Relaxed structures: W3MoO12

Biaxial strain was applied to W3MoO12 in the (001) plane. Positive strain is tensile. Indices refer to the conventional cell of the ordered crystal (Pmm2). On the tetragonal axes of the simpler crystal in which Mo and W aren't told apart, (001) is of the type {001}. The atoms and the rest of the lattice relaxed, so that the only stress is the imposed one.

W3MoO12 (Pmm2), -0.8% biaxial strain in the (001) plane, relaxed in PBE (VASP):
{"group": "Pmm2", "cell": {"a": 5.305, "b": 10.615, "c": 4.06}, "sites": [["Mo", "1d", 0.5, 0.5, 0.9187], ["O", "1c", 0.5, 0, 0.4935], ["O", "1d", 0.5, 0.5, 0.4967], ["O", "2g", 0, 0.2511, 0.5078], ["O", "4i", 0.2499, 0.1253, 0.0006], ["O", "4i", 0.251, 0.3758, 0.9995], ["W", "1c", 0.5, 0, 0.9266], ["W", "2g", 0, 0.2509, 0.0744]]}

W3MoO12 (Pmm2), -1.6% biaxial strain in the (001) plane, relaxed in PBE (VASP):
{"group": "Pmm2", "cell": {"a": 5.262, "b": 10.529, "c": 4.113}, "sites": [["Mo", "1d", 0.5, 0.5, 0.912], ["O", "1c", 0.5, 0, 0.493], ["O", "1d", 0.5, 0.5, 0.4962], ["O", "2g", 0, 0.2512, 0.5082], ["O", "4i", 0.2499, 0.1254, 0.0005], ["O", "4i", 0.251, 0.3758, 0.9994], ["W", "1c", 0.5, 0, 0.9192], ["W", "2g", 0, 0.251, 0.0818]]}

W3MoO12 (Pmm2), -2.4% biaxial strain in the (001) plane, relaxed in PBE (VASP):
{"group": "Pmm2", "cell": {"a": 5.219, "b": 10.444, "c": 4.183}, "sites": [["Mo", "1d", 0.5, 0.5, 0.9051], ["O", "1c", 0.5, 0, 0.4938], ["O", "1d", 0.5, 0.5, 0.4972], ["O", "2g", 0, 0.2513, 0.5073], ["O", "4i", 0.2499, 0.1254, 0.0004], ["O", "4i", 0.2511, 0.3759, 0.9993], ["W", "1c", 0.5, 0, 0.9114], ["W", "2g", 0, 0.251, 0.0895]]}

W3MoO12 (Pmm2), -2.4% biaxial strain in the (001) plane, other dimensions held, relaxed in PBE (VASP):
{"group": "Pmm2", "cell": {"a": 5.219, "b": 10.444, "c": 4.02}, "sites": [["Mo", "1d", 0.5, 0.5, 0.9094], ["O", "1c", 0.5, 0, 0.4818], ["O", "1d", 0.5, 0.5, 0.4837], ["O", "2g", 0, 0.2514, 0.5199], ["O", "4i", 0.2498, 0.1254, 0.0007], ["O", "4i", 0.2513, 0.376, 0.9995], ["W", "1c", 0.5, 0, 0.9187], ["W", "2g", 0, 0.2512, 0.0829]]}
